Relaxed structures from a DFT study of InAs (F-43m) with Se on 3.7% of the As sites (6.6×10²⁰ cm⁻³); periodic array of neutral dopants, at the undoped r2SCAN+rVV10 lattice

They can include metastable forms, forms that only their symmetry keeps from distorting, and reference structures, such as a clean host or a free molecule. Many lattices were held, and may come from another functional.

A doped cell (In27As26Se), relaxed in r2SCAN on the undoped crystal's lattice:
{"group": "F-43m", "cell": {"a": 18.247}, "sites": [["As", "16e", 0.0832, 0.0832, 0.9168], ["As", "16e", 0.0833, 0.0833, 0.5833], ["As", "24g", 0.0837, 0.25, 0.75], ["As", "48h", 0.0831, 0.0831, 0.2491], ["In", "4a", 0, 0, 0], ["In", "16e", 0.1634, 0.1634, 0.3366], ["In", "16e", 0.1666, 0.1666, 0.6666], ["In", "24f", 0, 0, 0.3336], ["In", "48h", 0.0008, 0.1668, 0.8332], ["Se", "4c", 0.25, 0.25, 0.25]]}
